Relaxed structures: TaNbAsP

Biaxial strain was applied to TaNbAsP in the (001) plane. Positive strain is tensile. Indices refer to the conventional cell of the ordered crystal (Imm2). The atoms and the rest of the lattice relaxed, so that the only stress is the imposed one.

TaNbAsP (Imm2), +0.8% biaxial strain in the (001) plane, relaxed in PBE (GPAW):
{"group": "Imm2", "cell": {"a": 3.417, "b": 3.444, "c": 11.523}, "sites": [["As", "2a", 0, 0, 0.9173], ["Nb", "2b", 0, 0.5, 0.745], ["P", "2b", 0, 0.5, 0.1677], ["Ta", "2a", 0, 0, 0.5048]]}

TaNbAsP (Imm2), +1.6% biaxial strain in the (001) plane, relaxed in PBE (GPAW):
{"group": "Imm2", "cell": {"a": 3.444, "b": 3.471, "c": 11.441}, "sites": [["As", "2a", 0, 0, 0.9178], ["Nb", "2b", 0, 0.5, 0.7448], ["P", "2b", 0, 0.5, 0.1679], ["Ta", "2a", 0, 0, 0.5044]]}

TaNbAsP (Imm2), +2.4% biaxial strain in the (001) plane, relaxed in PBE (GPAW):
{"group": "Imm2", "cell": {"a": 3.471, "b": 3.499, "c": 11.362}, "sites": [["As", "2a", 0, 0, 0.9182], ["Nb", "2b", 0, 0.5, 0.7446], ["P", "2b", 0, 0.5, 0.1681], ["Ta", "2a", 0, 0, 0.504]]}

TaNbAsP (Imm2), +2.4% biaxial strain in the (001) plane, other dimensions held, relaxed in PBE (GPAW):
{"group": "Imm2", "cell": {"a": 3.471, "b": 3.499, "c": 11.609}, "sites": [["As", "2a", 0, 0, 0.9177], ["Nb", "2b", 0, 0.5, 0.7448], ["P", "2b", 0, 0.5, 0.1674], ["Ta", "2a", 0, 0, 0.5048]]}
